Zr4Ni4GeSi3 (Pm)

Zr4Ni4GeSi3 was built from Ti4Ni4GeSi3 (Pm; itself made from TiNiSi by substitution) by replacing Ti by Zr.

VASP relaxed the cell in PBEsol, with PBE PAW potentials (Si, Ni, Ge_d, Zr_sv), a 500 eV cutoff, Gaussian smearing of 0.1 eV. That geometry also served for r2SCAN (VASP). A copy was also relaxed with the machine-learned potential MACE-MPA-0.

Computing times, on virtual CPUs of a shared server
Method | k-points | One run
PBEsol (VASP) | 5×9×5 | 3 min on 6 CPUs
r2SCAN (VASP) | 5×9×5 | 6.3 min on 12 CPUs
MACE-MPA-0 | n/a | under 1 s on 1 CPU
One run is the wall time to compute the 12-atom cell from scratch, at fixed geometry with those k-points, plus any analysis of its bands, orbitals and charges, which differs between methods.

The density of states is a broadened average over interpolated bands, and can be 20% or more from the value at the Fermi level itself. The properties listed below are for a state with no moment on Ni.

The crystal is monoclinic (Pm). Its primitive cell in extended XYZ format, in Å:
12
Lattice="6.4476 0 0.0119 0 3.7958 0 0.0135 0 7.2415" pbc="T T T"
Si 1.465 1.898 2.812
Si 4.997 0 4.44
Si 1.775 0 6.423
Zr 6.361 1.898 5.891
Zr 0.13 0 1.363
Zr 3.128 1.898 4.973
Zr 3.322 0 2.278
Ni 5.575 1.898 3.229
Ni 0.915 0 4.069
Ni 2.271 1.898 0.45
Ni 4.127 0 6.749
Ge 4.702 1.898 0.843

Property | Method and value
Formation energy (eV/atom) | PBEsol gives −0.953, MACE-MPA-0 gives −0.881
Volume per atom (Å³) | PBEsol gives 14.77, MACE-MPA-0 gives 15.34
Bulk modulus (GPa) | MACE-MPA-0 gives 154
Density of states within 0.4 eV of E_F (states/eV per atom) | PBEsol gives 0.49, r2SCAN gives 0.42

It has no band gap in PBEsol, and the states at the Fermi level are mainly Ni d and Zr d.

At 0 K, MACE-MPA-0 finds no imaginary vibration in a supercell of 48 atoms.